Relaxed structures: HfNbPtS6

One point defect at a time was put into HfNbPtS6: S vacancy (site 3 of 6); S-on-Hf antisite; Li interstitial. The perfect cell has 36 atoms. Its lattice was held, and the atoms relaxed.

A neutral S vacancy (site 3 of 6) in HfNbPtS6 (P3m1), 36-atom cell, relaxed in r2SCAN+D3(BJ):
{"group": "P3m1", "cell": {"a": 7.035, "c": 16.985}, "sites": [["Hf", "1a", 0, 0, 0.3289], ["Hf", "3d", 0.5001, 0.0001, 0.3283], ["Nb", "1a", 0, 0, 0.6771], ["Nb", "3d", 0.5321, 0.0642, 0.678], ["Pt", "1a", 0, 0, 0.999], ["Pt", "3d", 0.0002, 0.5001, 0.9975], ["S", "1b", "1/3", "2/3", 0.2411], ["S", "1b", "1/3", "2/3", 0.9241], ["S", "1c", "2/3", "1/3", 0.0706], ["S", "1c", "2/3", "1/3", 0.4159], ["S", "1c", "2/3", "1/3", 0.7788], ["S", "3d", 0.167, 0.3339, 0.416], ["S", "3d", 0.1675, 0.335, 0.0712], ["S", "3d", 0.1713, 0.3426, 0.7507], ["S", "3d", 0.3305, 0.1653, 0.925], ["S", "3d", 0.331, 0.1655, 0.5848], ["S", "3d", 0.3329, 0.1664, 0.2411]]}

A neutral S vacancy (site 3 of 6) in HfNbPtS6 (P3m1), 36-atom cell, relaxed in rVV10:
{"group": "P3m1", "cell": {"a": 7.137, "c": 16.968}, "sites": [["Hf", "1c", "2/3", "1/3", 0.329], ["Hf", "3d", 0.1667, 0.3334, 0.3284], ["Nb", "1c", "2/3", "1/3", 0.6763], ["Nb", "3d", 0.1982, 0.3964, 0.6777], ["Pt", "1c", "2/3", "1/3", 0.9995], ["Pt", "3d", 0.1665, 0.3331, 0.998], ["S", "1a", 0, 0, 0.2401], ["S", "1a", 0, 0, 0.9228], ["S", "1b", "1/3", "2/3", 0.0729], ["S", "1b", "1/3", "2/3", 0.4167], ["S", "1b", "1/3", "2/3", 0.7796], ["S", "3d", 0.3225, 0.1613, 0.7506], ["S", "3d", 0.3318, 0.1659, 0.0734], ["S", "3d", 0.3326, 0.1663, 0.417], ["S", "3d", 0.5003, 0.0005, 0.2402], ["S", "3d", 0.5007, 0.0015, 0.5833], ["S", "3d", 0.5014, 0.0029, 0.9237]]}

A neutral S-on-Hf antisite in HfNbPtS6 (P3m1), 36-atom cell, relaxed in r2SCAN+D3(BJ):
36
Lattice="7.035 0 0 -3.5175 6.0925 0 0 0 16.9854" pbc="T T T"
S -0.046 2.059 1.197
S 3.449 2.068 1.204
S -1.808 5.103 1.201
S 1.709 5.098 1.197
S 5.198 1.058 4.014
S 1.719 0.885 4.191
S 0.134 3.982 4.155
S 3.608 4.157 4.191
S -3.214 5.915 5.413
Hf -1.64 2.91 5.582
Hf 0.175 6.054 5.582
Hf 1.762 3.042 5.83
S -1.876 5.142 6.911
S 0.026 1.996 7.123
S 3.62 1.969 7.103
S 1.799 5.068 7.123
S 1.72 1.031 9.993
S 5.238 1.035 9.998
S -0.049 4.087 9.981
S 3.482 4.084 9.993
Nb 1.718 3.067 11.441
Nb 3.478 0.023 11.458
Nb 6.995 0.02 11.46
Nb 5.234 3.065 11.458
S -0.038 2.054 12.916
S 3.472 2.054 12.916
S -1.799 5.097 12.919
S 1.717 5.094 12.916
S 1.708 1.039 15.697
S 5.224 1.043 15.704
S -0.06 4.094 15.7
S 3.469 4.09 15.697
Pt 3.464 0.028 16.945
Pt 6.984 0.027 16.941
Pt 1.703 3.075 16.929
Pt 5.223 3.074 16.945

A neutral S-on-Hf antisite in HfNbPtS6 (P3m1), 36-atom cell, relaxed in rVV10:
36
Lattice="7.1371 0 0 -3.5685 6.1809 0 0 0 16.9677" pbc="T T T"
S -0.049 2.091 1.235
S 3.493 2.101 1.243
S -1.837 5.179 1.238
S 1.731 5.174 1.235
S 5.266 1.078 3.978
S 0.143 4.036 4.131
S 1.77 0.906 4.15
S 3.666 4.191 4.15
S -3.254 5.996 5.376
Hf -1.656 2.946 5.574
Hf 0.187 6.138 5.574
Hf 1.79 3.084 5.83
S -1.89 5.209 6.913
S 0.029 2.031 7.136
S 3.677 1.995 7.109
S 1.822 5.136 7.136
S -0.054 4.149 9.948
S 1.742 1.046 9.963
S 5.312 1.051 9.969
S 3.531 4.145 9.963
Nb 3.527 0.026 11.444
Nb 7.095 0.022 11.448
Nb 1.741 3.113 11.424
Nb 5.308 3.109 11.444
S -0.041 2.086 12.919
S 3.52 2.086 12.92
S -1.827 5.173 12.923
S 1.739 5.169 12.919
S 1.729 1.056 15.66
S 5.297 1.06 15.667
S -0.065 4.156 15.664
S 3.516 4.152 15.66
Pt 3.511 0.03 16.938
Pt 7.082 0.029 16.933
Pt 1.724 3.123 16.92
Pt 5.296 3.121 16.938

A neutral Li interstitial in HfNbPtS6 (P3m1), 36-atom cell, relaxed in r2SCAN+D3(BJ):
{"group": "P3m1", "cell": {"a": 7.035, "c": 16.985}, "sites": [["Hf", "1a", 0, 0, 0.3188], ["Hf", "3d", 0.5009, 0.0018, 0.3248], ["Li", "1a", 0, 0, 0.5048], ["Nb", "1a", 0, 0, 0.6818], ["Nb", "3d", 0.0045, 0.5023, 0.6781], ["Pt", "1a", 0, 0, 0.9971], ["Pt", "3d", 0, 0.5, 0.9971], ["S", "1b", "1/3", "2/3", 0.2386], ["S", "1b", "1/3", "2/3", 0.5907], ["S", "1b", "1/3", "2/3", 0.9242], ["S", "1c", "2/3", "1/3", 0.0701], ["S", "1c", "2/3", "1/3", 0.4133], ["S", "1c", "2/3", "1/3", 0.7625], ["S", "3d", 0.1651, 0.3302, 0.4121], ["S", "3d", 0.1667, 0.3335, 0.0702], ["S", "3d", 0.1679, 0.3358, 0.7653], ["S", "3d", 0.3324, 0.1662, 0.5923], ["S", "3d", 0.3334, 0.1667, 0.9242], ["S", "3d", 0.3367, 0.1683, 0.2359]]}

A neutral Li interstitial in HfNbPtS6 (P3m1), 36-atom cell, relaxed in rVV10:
{"group": "P3m1", "cell": {"a": 7.137, "c": 16.968}, "sites": [["Hf", "1a", 0, 0, 0.3177], ["Hf", "3d", 0.5009, 0.0018, 0.3249], ["Li", "1a", 0, 0, 0.5043], ["Nb", "1a", 0, 0, 0.6823], ["Nb", "3d", 0.005, 0.5025, 0.6779], ["Pt", "1a", 0, 0, 0.9974], ["Pt", "3d", 0, 0.5, 0.9974], ["S", "1b", "1/3", "2/3", 0.2376], ["S", "1b", "1/3", "2/3", 0.5892], ["S", "1b", "1/3", "2/3", 0.9228], ["S", "1c", "2/3", "1/3", 0.0721], ["S", "1c", "2/3", "1/3", 0.4143], ["S", "1c", "2/3", "1/3", 0.7634], ["S", "3d", 0.165, 0.33, 0.4127], ["S", "3d", 0.1668, 0.3335, 0.0722], ["S", "3d", 0.168, 0.336, 0.7665], ["S", "3d", 0.3324, 0.1662, 0.5913], ["S", "3d", 0.3335, 0.1667, 0.9227], ["S", "3d", 0.3371, 0.1686, 0.2346]]}
